Relaxed structures: RbSO2H

One point defect at a time was put into RbSO2H: O vacancy (site 2 of 3); Rb vacancy (10-fold site); Rb vacancy (5-fold site). The perfect cell has 40 atoms. Its lattice was held, and the atoms relaxed.

RbSO2H (C2/m), relaxed in r2SCAN+rVV10:
{"group": "C2/m", "cell": {"a": 10.184, "b": 5.872, "c": 11.706, "beta": 115.18}, "sites": [["H", "4i", 0.0599, 0, 0.9158], ["H", "4i", 0.1089, 0, 0.1322], ["O", "4i", 0.0301, 0, 0.1599], ["O", "4i", 0.0687, 0.5, 0.3577], ["O", "8j", 0.1385, 0.2931, 0.6426], ["Rb", "4i", 0.1317, 0, 0.4294], ["Rb", "4i", 0.1693, 0.5, 0.1671], ["S", "4i", 0.0899, 0.5, 0.685], ["S", "4i", 0.1839, 0.5, 0.8784]]}

A neutral O vacancy (site 2 of 3) in RbSO2H (C2/m), 40-atom cell, relaxed in r2SCAN:
39
Lattice="0 -5.9403 0 -5.1259 2.9702 0.5551 -2.6273 0 -21.3901" pbc="T T T"
H -3.625 0 -20.393
S -5.089 -2.97 -19.745
O -3.021 0 -19.64
H -7.235 -2.97 -19.456
Rb -6.749 0 -19.107
S -4.849 -2.97 -17.716
O -3.404 -2.97 -17.439
O -5.5 -1.758 -17.172
O -5.5 1.758 -17.172
Rb -3.045 0 -16.759
Rb -6.099 0 -14.806
O -3.543 -4.201 -14.342
O -3.543 -1.739 -14.342
S -4.27 -2.97 -13.833
Rb -2.347 0 -12.4
H -1.879 -2.97 -12.136
O -6.101 0 -11.986
S -3.972 -2.97 -11.722
H -5.471 0 -11.257
H -2.154 -2.97 -9.686
S -3.596 0 -9.066
O -1.537 -2.97 -8.943
H -5.756 0 -8.77
Rb -5.261 -2.97 -8.422
S -3.383 0 -7.033
O -1.939 0 -6.729
O -4.036 -1.215 -6.504
O -4.036 1.215 -6.504
Rb -1.571 -2.97 -6.055
Rb -4.837 -2.97 -4.125
O -2.363 -4.725 -3.574
O -2.363 -1.215 -3.574
O -4.461 0 -3.355
S -3.019 0 -3.058
Rb -1.125 -2.97 -1.711
H -0.666 0 -1.379
O -4.892 -2.97 -1.224
S -2.808 0 -1.009
H -4.265 -2.97 -0.493

A neutral O vacancy (site 2 of 3) in RbSO2H (C2/m), 40-atom cell, relaxed in PBEsol:
39
Lattice="0 -5.9057 0 -5.1063 2.9528 0.5875 -2.4653 0 -21.2369" pbc="T T T"
H -3.51 0 -20.313
S -4.998 -2.953 -19.61
O -2.909 0 -19.539
H -7.081 -2.953 -19.316
Rb -6.651 0 -18.944
S -4.749 -2.953 -17.579
O -3.294 -2.953 -17.315
O -5.399 -1.734 -17.025
O -5.399 1.734 -17.025
Rb -2.945 0 -16.69
Rb -5.918 0 -14.612
O -3.357 -4.19 -14.217
O -3.357 -1.715 -14.217
S -4.085 -2.953 -13.703
Rb -2.195 0 -12.287
H -1.753 -2.953 -12.005
O -5.935 0 -11.819
S -3.789 -2.953 -11.587
H -5.307 0 -11.069
H -2.128 -2.953 -9.697
S -3.586 0 -9.023
O -1.51 -2.953 -8.934
H -5.69 0 -8.725
Rb -5.238 -2.953 -8.349
S -3.362 0 -6.989
O -1.907 0 -6.697
O -4.014 -1.221 -6.451
O -4.014 1.221 -6.451
Rb -1.548 -2.953 -6.08
Rb -4.773 -2.953 -4.01
O -2.295 -4.684 -3.52
O -2.295 -1.222 -3.52
O -4.402 0 -3.282
S -2.95 0 -2.996
Rb -1.05 -2.953 -1.68
H -0.645 0 -1.323
O -4.832 -2.953 -1.133
S -2.73 0 -0.944
H -4.206 -2.953 -0.382

A neutral O vacancy (site 2 of 3) in RbSO2H (C2/m), 40-atom cell, relaxed in r2SCAN+rVV10:
39
Lattice="0 -5.8718 0 -5.0611 2.9359 0.5581 -2.543 0 -21.0356" pbc="T T T"
H -3.548 0 -20.067
S -4.956 -2.936 -19.446
O -2.943 0 -19.313
H -7.093 -2.936 -19.13
Rb -6.598 0 -18.808
S -4.72 -2.936 -17.419
O -3.276 -2.936 -17.139
O -5.373 -1.725 -16.877
O -5.373 1.725 -16.877
Rb -2.936 0 -16.454
Rb -5.994 0 -14.56
O -3.484 -4.166 -14.105
O -3.484 -1.706 -14.105
S -4.211 -2.936 -13.597
Rb -2.286 0 -12.172
H -1.824 -2.936 -11.906
O -5.982 0 -11.754
S -3.911 -2.936 -11.492
H -5.35 0 -11.022
H -2.166 -2.936 -9.544
S -3.554 0 -8.946
O -1.545 -2.936 -8.8
H -5.702 0 -8.631
Rb -5.202 -2.936 -8.303
S -3.341 0 -6.916
O -1.898 0 -6.613
O -3.994 -1.214 -6.386
O -3.994 1.214 -6.386
Rb -1.546 -2.936 -5.934
Rb -4.764 -2.936 -4.065
O -2.308 -4.657 -3.528
O -2.308 -1.215 -3.528
O -4.405 0 -3.306
S -2.964 0 -3.011
Rb -1.091 -2.936 -1.656
H -0.621 0 -1.344
O -4.781 -2.936 -1.183
S -2.754 0 -0.965
H -4.157 -2.936 -0.446

A neutral Rb vacancy (10-fold site) in RbSO2H (C2/m), 40-atom cell, spin-polarized, relaxed in r2SCAN:
39
Lattice="0 -5.9403 0 -5.1259 2.9702 0.5551 -2.6273 0 -21.3901" pbc="T T T"
H -3.584 0 -20.654
S -5.007 -2.97 -19.865
O -3.081 0 -19.83
H -7.264 -2.97 -19.532
Rb -6.701 0 -19.028
S -4.759 -2.97 -17.739
O -3.331 -2.97 -17.483
O -5.434 -1.75 -17.323
O -5.433 1.75 -17.323
Rb -6.156 0 -15.005
O -3.618 -4.186 -14.125
O -3.618 -1.754 -14.125
O -5.712 -2.97 -13.928
S -4.28 -2.97 -13.659
Rb -2.362 0 -12.421
H -1.86 -2.97 -12.064
O -6.091 0 -11.908
S -4.043 -2.97 -11.563
H -5.469 0 -11.171
H -2.207 -2.97 -9.677
S -3.647 0 -9.068
O -1.595 -2.97 -8.927
H -5.814 0 -8.751
Rb -5.349 -2.97 -8.415
S -3.434 0 -7.029
O -1.993 0 -6.723
O -4.089 -1.216 -6.507
O -4.089 1.216 -6.507
Rb -1.605 -2.97 -6.037
Rb -4.833 -2.97 -4.108
O -2.344 -4.724 -3.582
O -2.344 -1.216 -3.582
O -4.442 0 -3.365
S -3.001 0 -3.067
Rb -1.084 -2.97 -1.684
H -0.616 0 -1.413
O -4.834 -2.97 -1.234
S -2.788 0 -1.02
H -4.227 -2.97 -0.482

A neutral Rb vacancy (5-fold site) in RbSO2H (C2/m), 40-atom cell, spin-polarized, relaxed in r2SCAN:
39
Lattice="0 -5.9403 0 -5.1259 2.9702 0.5551 -2.6273 0 -21.3901" pbc="T T T"
H -3.418 0 -20.201
S -4.87 -2.97 -19.705
O -2.777 0 -19.482
H -7.011 -2.97 -19.345
Rb -6.554 0 -19.022
S -4.641 -2.97 -17.661
O -3.199 -2.97 -17.36
O -5.293 -1.755 -17.137
O -5.293 1.755 -17.137
Rb -2.801 0 -16.569
Rb -6.042 0 -14.668
O -3.578 -4.193 -14.198
O -3.578 -1.747 -14.198
O -5.681 -2.97 -14.031
S -4.251 -2.97 -13.771
H -1.626 -2.97 -12.106
O -5.841 0 -11.888
S -3.976 -2.97 -11.685
H -5.277 0 -11.106
H -2.259 -2.97 -9.73
S -3.736 0 -9.216
O -1.654 -2.97 -8.979
H -5.878 0 -8.814
Rb -5.538 -2.97 -8.587
S -3.565 0 -7.163
O -2.128 0 -6.842
O -4.227 -1.218 -6.662
O -4.227 1.218 -6.662
Rb -1.737 -2.97 -6.102
Rb -4.979 -2.97 -4.178
O -2.495 -4.724 -3.675
O -2.495 -1.216 -3.675
O -4.59 0 -3.452
S -3.147 0 -3.15
Rb -1.236 -2.97 -1.76
H -0.782 0 -1.434
O -5.008 -2.97 -1.281
S -2.923 0 -1.109
H -4.379 -2.97 -0.552

A neutral Rb vacancy (5-fold site) in RbSO2H (C2/m), 40-atom cell, spin-polarized, relaxed in r2SCAN+rVV10:
39
Lattice="0 -5.8718 0 -5.0611 2.9359 0.5581 -2.543 0 -21.0356" pbc="T T T"
H -3.412 0 -19.927
S -4.801 -2.936 -19.424
O -2.774 0 -19.203
H -6.94 -2.936 -19.058
Rb -6.462 0 -18.748
S -4.575 -2.936 -17.382
O -3.132 -2.936 -17.083
O -5.226 -1.72 -16.857
O -5.226 1.72 -16.857
Rb -2.76 0 -16.306
Rb -5.958 0 -14.447
O -3.507 -4.159 -13.96
O -3.507 -1.713 -13.96
O -5.612 -2.936 -13.8
S -4.182 -2.936 -13.535
H -1.595 -2.936 -11.906
O -5.746 0 -11.691
S -3.915 -2.936 -11.451
H -5.174 0 -10.913
H -2.229 -2.936 -9.574
S -3.648 0 -9.077
O -1.623 -2.936 -8.821
H -5.782 0 -8.656
Rb -5.43 -2.936 -8.44
S -3.479 0 -7.023
O -2.043 0 -6.7
O -4.142 -1.217 -6.523
O -4.142 1.217 -6.523
Rb -1.675 -2.936 -5.97
Rb -4.873 -2.936 -4.097
O -2.411 -4.657 -3.6
O -2.411 -1.215 -3.6
O -4.507 0 -3.373
S -3.063 0 -3.072
Rb -1.176 -2.936 -1.685
H -0.7 0 -1.369
O -4.861 -2.936 -1.215
S -2.839 0 -1.036
H -4.23 -2.936 -0.484
